Relaxed structures: Al4Se3S

In Al4Se3S, one Al atom in 16 (site 3 of 4) was replaced by Ge, Cd or Sn. All runs used one cell of 32 atoms, in which the atoms and the lattice relaxed.

Al4Se3S (P3m1), relaxed in r2SCAN+D3(BJ) (our DFT code):
{"group": "P3m1", "cell": {"a": 3.697, "c": 16.336}, "sites": [["Al", "1a", 0, 0, 0.6687], ["Al", "1a", 0, 0, 0.8262], ["Al", "1c", "2/3", "1/3", 0.1766], ["Al", "1c", "2/3", "1/3", 0.3342], ["S", "1a", 0, 0, 0.3939], ["Se", "1a", 0, 0, 0.1054], ["Se", "1c", "2/3", "1/3", 0.5976], ["Se", "1c", "2/3", "1/3", 0.8974]]}

Ge substituting for Al (site 3 of 4) in Al4Se3S (P3m1), 1 in 16, spin-polarized, relaxed in r2SCAN+D3(BJ) (our DFT code):
{"group": "P3m1", "cell": {"a": 7.376, "c": 16.222}, "sites": [["Al", "1a", 0, 0, 0.8313], ["Al", "1b", "1/3", "2/3", 0.1761], ["Al", "1b", "1/3", "2/3", 0.3346], ["Al", "3d", 0.0068, 0.5034, 0.6684], ["Al", "3d", 0.007, 0.5035, 0.825], ["Al", "3d", 0.333, 0.1665, 0.3345], ["Al", "3d", 0.3332, 0.1666, 0.1761], ["Ge", "1a", 0, 0, 0.6747], ["S", "1a", 0, 0, 0.3952], ["S", "3d", 0.5002, 0.0003, 0.3954], ["Se", "1a", 0, 0, 0.1041], ["Se", "1b", "1/3", "2/3", 0.5923], ["Se", "1b", "1/3", "2/3", 0.9011], ["Se", "3d", 0.3327, 0.1663, 0.597], ["Se", "3d", 0.3358, 0.1679, 0.8964], ["Se", "3d", 0.5001, 0.0003, 0.104]]}

Ge substituting for Al (site 3 of 4) in Al4Se3S (P3m1), 1 in 16, spin-polarized, relaxed in PBE+D3(BJ) (GPAW):
{"group": "P3m1", "cell": {"a": 7.361, "c": 16.084}, "sites": [["Al", "1a", 0, 0, 0.832], ["Al", "1b", "1/3", "2/3", 0.1756], ["Al", "1b", "1/3", "2/3", 0.3348], ["Al", "3d", 0.0079, 0.5039, 0.6683], ["Al", "3d", 0.0079, 0.504, 0.8257], ["Al", "3d", 0.3328, 0.1664, 0.3349], ["Al", "3d", 0.3329, 0.1665, 0.1757], ["Ge", "1a", 0, 0, 0.6737], ["S", "1a", 0, 0, 0.3979], ["S", "3d", 0.5002, 0.0004, 0.3979], ["Se", "1a", 0, 0, 0.1009], ["Se", "1b", "1/3", "2/3", 0.5889], ["Se", "1b", "1/3", "2/3", 0.9049], ["Se", "3d", 0.334, 0.167, 0.5942], ["Se", "3d", 0.3364, 0.1682, 0.8995], ["Se", "3d", 0.5002, 0.0005, 0.1009]]}

Cd substituting for Al (site 3 of 4) in Al4Se3S (P3m1), 1 in 16, spin-polarized, relaxed in r2SCAN+D3(BJ) (our DFT code):
{"group": "P3m1", "cell": {"a": 7.457, "c": 16.119}, "sites": [["Al", "1a", 0, 0, 0.8429], ["Al", "1b", "1/3", "2/3", 0.176], ["Al", "1b", "1/3", "2/3", 0.3358], ["Al", "3d", 0.3332, 0.1666, 0.336], ["Al", "3d", 0.3337, 0.1668, 0.1763], ["Al", "3d", 0.5012, 0.0024, 0.8227], ["Al", "3d", 0.5052, 0.0103, 0.6626], ["Cd", "1a", 0, 0, 0.6804], ["S", "1a", 0, 0, 0.3947], ["S", "3d", 0.0004, 0.5002, 0.3946], ["Se", "1a", 0, 0, 0.1053], ["Se", "1b", "1/3", "2/3", 0.6003], ["Se", "1b", "1/3", "2/3", 0.8929], ["Se", "3d", 0.3396, 0.1698, 0.5928], ["Se", "3d", 0.3419, 0.1709, 0.9005], ["Se", "3d", 0.5, 0, 0.105]]}

Cd substituting for Al (site 3 of 4) in Al4Se3S (P3m1), 1 in 16, spin-polarized, relaxed in PBE+D3(BJ) (GPAW):
{"group": "P3m1", "cell": {"a": 7.442, "c": 15.881}, "sites": [["Al", "1a", 0, 0, 0.8412], ["Al", "1b", "1/3", "2/3", 0.1752], ["Al", "1b", "1/3", "2/3", 0.3369], ["Al", "3d", 0.3336, 0.1668, 0.3373], ["Al", "3d", 0.3341, 0.1671, 0.1757], ["Al", "3d", 0.504, 0.008, 0.8239], ["Al", "3d", 0.5076, 0.0152, 0.6613], ["Cd", "1a", 0, 0, 0.6807], ["S", "1a", 0, 0, 0.3978], ["S", "3d", 0.0007, 0.5003, 0.3982], ["Se", "1a", 0, 0, 0.1022], ["Se", "1b", "1/3", "2/3", 0.6002], ["Se", "1b", "1/3", "2/3", 0.8929], ["Se", "3d", 0.0001, 0.5001, 0.1013], ["Se", "3d", 0.3372, 0.1686, 0.5875], ["Se", "3d", 0.3412, 0.1706, 0.9058]]}

Sn substituting for Al (site 3 of 4) in Al4Se3S (P3m1), 1 in 16, relaxed in r2SCAN+D3(BJ) (our DFT code):
{"group": "P3m1", "cell": {"a": 7.397, "c": 16.291}, "sites": [["Al", "1a", 0, 0, 0.8452], ["Al", "1b", "1/3", "2/3", 0.1761], ["Al", "1b", "1/3", "2/3", 0.3338], ["Al", "3d", 0.001, 0.5005, 0.667], ["Al", "3d", 0.0034, 0.5017, 0.8239], ["Al", "3d", 0.3332, 0.1666, 0.3337], ["Al", "3d", 0.3336, 0.1668, 0.1759], ["S", "1a", 0, 0, 0.3936], ["S", "3d", 0.5001, 0.0001, 0.3938], ["Se", "1a", 0, 0, 0.1046], ["Se", "1b", "1/3", "2/3", 0.5951], ["Se", "1b", "1/3", "2/3", 0.8971], ["Se", "3d", 0.0001, 0.5001, 0.1044], ["Se", "3d", 0.341, 0.1705, 0.5923], ["Se", "3d", 0.3431, 0.1716, 0.9001], ["Sn", "1a", 0, 0, 0.681]]}

Sn substituting for Al (site 3 of 4) in Al4Se3S (P3m1), 1 in 16, relaxed in PBE+D3(BJ) (GPAW):
{"group": "P3m1", "cell": {"a": 7.377, "c": 16.148}, "sites": [["Al", "1a", 0, 0, 0.8464], ["Al", "1b", "1/3", "2/3", 0.1757], ["Al", "1b", "1/3", "2/3", 0.3341], ["Al", "3d", 0.0011, 0.5006, 0.6666], ["Al", "3d", 0.0037, 0.5019, 0.8243], ["Al", "3d", 0.3327, 0.1664, 0.3341], ["Al", "3d", 0.3332, 0.1666, 0.1755], ["S", "1a", 0, 0, 0.3966], ["S", "3d", 0.5001, 0.0002, 0.3965], ["Se", "1a", 0, 0, 0.1012], ["Se", "1b", "1/3", "2/3", 0.5918], ["Se", "1b", "1/3", "2/3", 0.9005], ["Se", "3d", 0.0001, 0.5, 0.1013], ["Se", "3d", 0.3408, 0.1704, 0.5893], ["Se", "3d", 0.3443, 0.1721, 0.9034], ["Sn", "1a", 0, 0, 0.6808]]}
